Relaxed structures: YGaF6

In YGaF6, every Ga atom was replaced by Al, Sc or In. Each began in the structure of YGaF6, and the atoms and the lattice relaxed within its symmetry.

YGaF6 (Fm-3m), relaxed in revTPSS (VASP):
{"group": "Fm-3m", "cell": {"a": 8.152}, "sites": [["F", "24e", 0, 0, 0.2666], ["Ga", "4b", 0, 0, 0.5], ["Y", "4a", 0, 0, 0]]}

YGaF6 (Fm-3m), relaxed in MS-B86bl (VASP):
{"group": "Fm-3m", "cell": {"a": 8.198}, "sites": [["F", "24e", 0, 0, 0.2667], ["Ga", "4b", 0, 0, 0.5], ["Y", "4a", 0, 0, 0]]}

YAlF6 (Fm-3m), relaxed in HSE06 (our DFT code):
{"group": "Fm-3m", "cell": {"a": 7.953}, "sites": [["Al", "4b", 0, 0, 0.5], ["F", "24e", 0, 0, 0.2728], ["Y", "4a", 0, 0, 0]]}

YAlF6 (Fm-3m), relaxed in PBEsol (our DFT code):
{"group": "Fm-3m", "cell": {"a": 7.944}, "sites": [["Al", "4b", 0, 0, 0.5], ["F", "24e", 0, 0, 0.2719], ["Y", "4a", 0, 0, 0]]}

YAlF6 (Fm-3m), relaxed in LDA (Quantum ESPRESSO):
{"group": "Fm-3m", "cell": {"a": 7.859}, "sites": [["Al", "4b", 0, 0, 0.5], ["F", "24e", 0, 0, 0.2719], ["Y", "4a", 0, 0, 0]]}

YAlF6 (Fm-3m), relaxed in MS-B86bl (VASP):
{"group": "Fm-3m", "cell": {"a": 8.028}, "sites": [["Al", "4b", 0, 0, 0.5], ["F", "24e", 0, 0, 0.2724], ["Y", "4a", 0, 0, 0]]}

YScF6 (Fm-3m), relaxed in HSE06 (our DFT code):
{"group": "Fm-3m", "cell": {"a": 8.386}, "sites": [["F", "24e", 0, 0, 0.2593], ["Sc", "4b", 0, 0, 0.5], ["Y", "4a", 0, 0, 0]]}

YScF6 (Fm-3m), relaxed in LDA (Quantum ESPRESSO):
{"group": "Fm-3m", "cell": {"a": 8.26}, "sites": [["F", "24e", 0, 0, 0.2593], ["Sc", "4b", 0, 0, 0.5], ["Y", "4a", 0, 0, 0]]}

YScF6 (Fm-3m), relaxed in MS-B86bl (VASP):
{"group": "Fm-3m", "cell": {"a": 8.478}, "sites": [["F", "24e", 0, 0, 0.2585], ["Sc", "4b", 0, 0, 0.5], ["Y", "4a", 0, 0, 0]]}

YInF6 (Fm-3m), relaxed in PBEsol (our DFT code):
{"group": "Fm-3m", "cell": {"a": 8.473}, "sites": [["F", "24e", 0, 0, 0.255], ["In", "4b", 0, 0, 0.5], ["Y", "4a", 0, 0, 0]]}

YInF6 (Fm-3m), relaxed in r2SCAN (our DFT code):
{"group": "Fm-3m", "cell": {"a": 8.488}, "sites": [["F", "24e", 0, 0, 0.2558], ["In", "4b", 0, 0, 0.5], ["Y", "4a", 0, 0, 0]]}

YInF6 (Fm-3m), relaxed in LDA (Quantum ESPRESSO):
{"group": "Fm-3m", "cell": {"a": 8.364}, "sites": [["F", "24e", 0, 0, 0.2554], ["In", "4b", 0, 0, 0.5], ["Y", "4a", 0, 0, 0]]}

YInF6 (Fm-3m), relaxed in revTPSS (VASP):
{"group": "Fm-3m", "cell": {"a": 8.538}, "sites": [["F", "24e", 0, 0, 0.2547], ["In", "4b", 0, 0, 0.5], ["Y", "4a", 0, 0, 0]]}

YInF6 (Fm-3m), relaxed in MS-B86bl (VASP):
{"group": "Fm-3m", "cell": {"a": 8.575}, "sites": [["F", "24e", 0, 0, 0.2551], ["In", "4b", 0, 0, 0.5], ["Y", "4a", 0, 0, 0]]}

YScF6 (Fm-3m), held on the lattice of YGaF6, relaxed in HSE06 (our DFT code):
{"group": "Fm-3m", "cell": {"a": 8.121}, "sites": [["F", "24e", 0, 0, 0.259], ["Sc", "4b", 0, 0, 0.5], ["Y", "4a", 0, 0, 0]]}

YScF6 (Fm-3m), held on the lattice of YGaF6, relaxed in PBEsol (our DFT code):
{"group": "Fm-3m", "cell": {"a": 8.106}, "sites": [["F", "24e", 0, 0, 0.2589], ["Sc", "4b", 0, 0, 0.5], ["Y", "4a", 0, 0, 0]]}

YScF6 (Fm-3m), held on the lattice of YGaF6, relaxed in r2SCAN (our DFT code):
{"group": "Fm-3m", "cell": {"a": 8.111}, "sites": [["F", "24e", 0, 0, 0.2591], ["Sc", "4b", 0, 0, 0.5], ["Y", "4a", 0, 0, 0]]}

YScF6 (Fm-3m), held on the lattice of YGaF6, relaxed in LDA (Quantum ESPRESSO):
{"group": "Fm-3m", "cell": {"a": 8.015}, "sites": [["F", "24e", 0, 0, 0.259], ["Sc", "4b", 0, 0, 0.5], ["Y", "4a", 0, 0, 0]]}

YScF6 (Fm-3m), held on the lattice of YGaF6, relaxed in MS-B86bl (VASP):
{"group": "Fm-3m", "cell": {"a": 8.198}, "sites": [["F", "24e", 0, 0, 0.2582], ["Sc", "4b", 0, 0, 0.5], ["Y", "4a", 0, 0, 0]]}
